Crystal record: BaSrCoPb3 (Fddd)

The starting structure is that of Ba2AgSi3 (Fddd), with Ag replaced by Co, Si replaced by Pb, and the Ba on one of its sites replaced by Sr.

Method
VASP relaxed the atoms and the lattice in PBE, with PBE PAW potentials (Co, Sr_sv, Ba_sv_GW, Pb_d), a 520 eV cutoff, Gaussian smearing of 0.1 eV and 4×4×4 k-points along the computed cell's own vectors. The spins are collinear and spin–orbit coupling is left out, so no moment has an orbital part. An atom's moment is the part within a sphere round it, so the atoms' moments needn't add up to the cell's. In a test, such moments on V to Ni lay typically 0.2 to 0.4 μB from measured ordered moments. In a test, a search of spin orders like the one below ended with antiparallel spins for three in four known antiferromagnets, and with parallel ones for seven in eight ferromagnets.

Computing times, on virtual CPUs of a shared Intel Xeon server
Method | k-points | Work | Runs | Total CPU time
PBE (VASP) | 4×4×4 | 1 cell of 24 atoms, relaxed | 8 | 38 h
A total includes any relaxation, mostly from another method's geometry, and further runs for band edges, spin states, other properties or references, whose cells and meshes can differ.

The PBE formation energy is against the pure elements, each relaxed by the same method, and has no fitted corrections. In a test on known compounds, such values lay typically 0.05 eV per atom from measured enthalpies, and over 0.18 in one case of ten. It doesn't show whether the crystal is stable against other compounds.

Results
Net spin moment of the 24-atom cell: PBE gives 0.00 μB
Formation energy: PBE gives −0.171 eV/atom
Volume: PBE gives 34.14 Å³ per atom

In PBE the state given has antiparallel spins that cancel, and no gap or one of under 0.1 eV. Its spins started with sizes of 2.5 μB on Co. The crystal was first relaxed from a start with parallel spins, and two other patterns of signs were then tried at that geometry. The lower lay 2 meV per atom of Co below the first state, so it was relaxed in its turn and is the one given. The first had parallel spins, with a net moment of 6.36 μB for this cell. So small a difference leaves the true order open. The relaxation kept the symmetry of the atoms and their starting spins. Any distortions of under 0.02 Å were then averaged out.

Structure
The crystal is orthorhombic (Fddd). Its 24-atom cell in fractional coordinates:
a, b, c = 13.029, 11.099, 9.723 Å; α, β, γ = 77.16°, 56.15°, 46.68°
Co 0.0877 0.4123 0.0877
Co 0.1623 0.8377 0.1623
Co 0.4123 0.0877 0.4123
Co 0.8377 0.1623 0.8377
Sr 0.6164 0.6164 0.3836
Sr 0.3836 0.3836 0.6164
Sr 0.6336 0.6336 0.8664
Sr 0.8664 0.8664 0.6336
Ba 0.1264 0.1264 0.3736
Ba 0.8764 0.8764 0.1236
Ba 0.1236 0.1236 0.8764
Ba 0.3736 0.3736 0.1264
Pb 0.3306 0.6818 0.8544
Pb 0.1333 0.8544 0.6818
Pb 0.8544 0.1333 0.3306
Pb 0.6818 0.3306 0.1333
Pb 0.9194 0.5682 0.3956
Pb 0.1167 0.3956 0.5682
Pb 0.3956 0.1167 0.9194
Pb 0.9365 0.5635 0.9365
Pb 0.6865 0.3135 0.6865
Pb 0.3135 0.6865 0.3135
Pb 0.5635 0.9365 0.5635
Pb 0.5682 0.9194 0.1167

Spin moments in μB, in the same order of atoms:
PBE: 1.42 −1.42 1.42 −1.42 −0.02 −0.02 0.02 0.02 0.00 0.00 0.00 0.00 −0.01 −0.01 −0.01 −0.01 0.01 0.01 0.01 0.00 0.00 0.00 0.00 0.01